Relaxed structures: SiO2

Shear strain was applied to SiO2 between [1-100] and [11-20]. The strain is the decrease of the right angle between them, in hundredths of a radian. Only the atoms relaxed in the strained cells.

SiO2 (P63/mmc), +1.5% shear strain between [1-100] and [11-20], relaxed in PBEsol (Quantum ESPRESSO):
{"group": "P2_1/m", "cell": {"a": 5.224, "b": 8.582, "c": 5.259, "beta": 119.35}, "sites": [["O", "2b", 0.5, 0, 0], ["O", "2c", 0, 0, 0.5], ["O", "2d", 0.5, 0, 0.5], ["O", "2e", 0.3333, 0.75, 0.67], ["Si", "4f", 0.3333, 0.5624, 0.6684]]}

SiO2 (P63/mmc), +3% shear strain between [1-100] and [11-20], relaxed in PBEsol (Quantum ESPRESSO):
{"group": "P2_1/m", "cell": {"a": 5.19, "b": 8.582, "c": 5.259, "beta": 118.71}, "sites": [["O", "2b", 0.5, 0, 0], ["O", "2c", 0, 0, 0.5], ["O", "2d", 0.5, 0, 0.5], ["O", "2e", 0.3331, 0.75, 0.6734], ["Si", "4f", 0.3332, 0.5624, 0.6701]]}

SiO2 (P63/mmc), +4.5% shear strain between [1-100] and [11-20], relaxed in PBEsol (Quantum ESPRESSO):
{"group": "P2_1/m", "cell": {"a": 5.156, "b": 8.582, "c": 5.26, "beta": 118.05}, "sites": [["O", "2b", 0.5, 0, 0], ["O", "2c", 0, 0, 0.5], ["O", "2d", 0.5, 0, 0.5], ["O", "2e", 0.3327, 0.75, 0.6766], ["Si", "4f", 0.3331, 0.5624, 0.6717]]}
